Crystal record: TaNbIr6 (Fm-3m)

This crystal was built from TaIr3 (Pm-3m) by replacing 50% of the Ta by Nb in an ordered pattern.

How was it computed?
Structure relaxed by PBEsol in the program VASP. Relaxed separately: the machine-learned potential PET-OMAD-S.

Computing times, on virtual CPUs of a shared Intel Xeon server
Method | k-points | One run
PBEsol (VASP) | 9×9×9 | 69 s on 1 CPU
SCAN (VASP) | 9×9×9 | 2.8 min on 2 CPUs
PET-OMAD-S | n/a | under 1 s on 1 CPU
One run is the wall time to compute the 8-atom cell from scratch, at fixed geometry with those k-points, plus any analysis of its bands, orbitals and charges, which differs between methods.

The thermal expansion is from quasi-harmonic theory to first order, for the perfect crystal. Against 85 measured crystals, PBEsol's mean coefficient was typically 8% off in insulators and 12% in metals, mostly too low, and one time in ten a quarter off or more. The phonons were computed in supercells, with k-meshes of their own and a smearing of 0.3 eV. The learned potential's expansion is only a rough guide: typically 10% off PBEsol's, and at times a third or more. A metal's electrons add a small part, which the learned potential leaves out. The heat capacity is that of harmonic phonons and any free electrons at the static lattice, with the work of expansion. Against 97 measured crystals, PBEsol's heat capacity was typically 1.5% off, and one time in ten 5% or more.

Where are the atoms?
The crystal is cubic (Fm-3m). Its primitive cell in extended XYZ format, in Å:
8
Lattice="3.8839 0 3.8839 0 3.8839 3.8839 0 -3.8839 3.8839" pbc="T T T"
Nb 0 0 0
Ta 0 0 3.884
Ir 1.942 -1.942 3.884
Ir 1.942 1.942 3.884
Ir 1.942 0 1.942
Ir 1.942 0 5.826
Ir 0 1.942 1.942
Ir 0 -1.942 1.942

What does the calculation predict?
Method | Formation energy (eV/atom) | Volume per atom (Å³) | Mean linear thermal expansion coefficient at 300 K (10⁻⁶/K) | Heat capacity at constant pressure at 300 K (J/(K·mol of atoms))
PBEsol | −0.664 | 14.65 | 5.85 | 24.3
PET-OMAD-S | −0.648 | 14.64 | 6.03 | 24.1

It has no band gap in PBEsol, and the states at the Fermi level are mainly Ir d.

What is known of its stability?
At 0 K, PBEsol finds no imaginary vibration at the zone centre.